Relaxed structures: SiGe

One point defect at a time was put into SiGe: Si vacancy; Ge vacancy. The perfect cell has 32 atoms. Its lattice was held, and the atoms relaxed.

SiGe (C2/c), relaxed in PBEsol (GPAW):
{"group": "C2/c", "cell": {"a": 7.859, "b": 7.858, "c": 6.8, "beta": 125.2}, "sites": [["Ge", "8f", 0.0665, 0.1288, 0.625], ["Si", "8f", 0.0587, 0.379, 0.125]]}

A neutral Si vacancy in SiGe (C2/c), 32-atom cell, relaxed in PBEsol (GPAW):
31
Lattice="7.8587 0 -0.0065 3.9248 7.8576 5.5532 3.9248 -7.8576 5.5532" pbc="T T T"
Ge 1.924 0.948 0.691
Ge 4.151 0.964 1.836
Si 7.667 0.994 1.873
Si 3.89 -2.95 2.096
Si 3.986 -0.966 3.38
Ge 7.793 -0.919 3.392
Ge 3.921 2.931 3.389
Si 7.851 2.859 3.383
Si 7.943 -4.976 3.551
Ge 3.824 -4.911 3.552
Ge 5.913 -4.893 4.847
Si 5.852 -1.013 4.832
Ge 9.854 -0.924 4.778
Si 9.787 2.883 4.775
Ge 5.919 2.973 4.833
Si 5.864 6.848 4.847
Si 9.78 -5.155 5.091
Ge 9.867 7.185 5.149
Ge 9.784 -2.985 6.249
Si 5.919 -2.914 6.24
Ge 5.856 0.951 6.238
Si 5.919 4.937 6.243
Ge 9.788 4.885 6.229
Si 9.849 1.018 6.253
Ge 11.821 4.837 7.649
Si 7.803 -2.875 7.662
Ge 11.828 -2.945 7.656
Ge 7.873 0.95 7.656
Si 11.763 1.009 7.656
Si 7.819 -0.979 9.11
Ge 11.827 -0.924 9.114

A neutral Ge vacancy in SiGe (C2/c), 32-atom cell, relaxed in PBEsol (GPAW):
31
Lattice="7.8587 0 -0.0065 3.9248 7.8576 5.5532 3.9248 -7.8576 5.5532" pbc="T T T"
Ge 3.758 0.968 1.803
Si 7.904 1.01 1.918
Si 3.924 -2.951 2.108
Si 3.929 -0.951 3.371
Ge 7.851 -0.918 3.402
Ge 3.865 2.931 3.375
Si 7.907 2.883 3.394
Si 7.823 -4.971 3.556
Ge 3.994 -4.908 3.569
Si 9.804 -4.941 4.829
Si 5.851 -0.989 4.784
Ge 9.861 -0.948 4.825
Si 9.791 2.914 4.823
Ge 5.908 2.953 4.789
Si 5.87 7.013 5.091
Ge 5.947 -5.134 5.165
Si 9.843 -6.838 6.214
Ge 9.788 -2.973 6.233
Si 5.926 -2.908 6.249
Si 9.852 1.016 6.231
Ge 9.789 4.883 6.229
Ge 5.862 0.946 6.262
Si 5.922 4.937 6.27
Ge 11.803 -2.938 7.644
Si 7.84 -2.868 7.654
Ge 7.905 0.958 7.66
Si 11.74 1.02 7.655
Ge 11.791 4.841 7.658
Si 7.957 -0.98 9.11
Ge 11.688 -0.923 9.097
Ge 13.78 -0.943 10.385
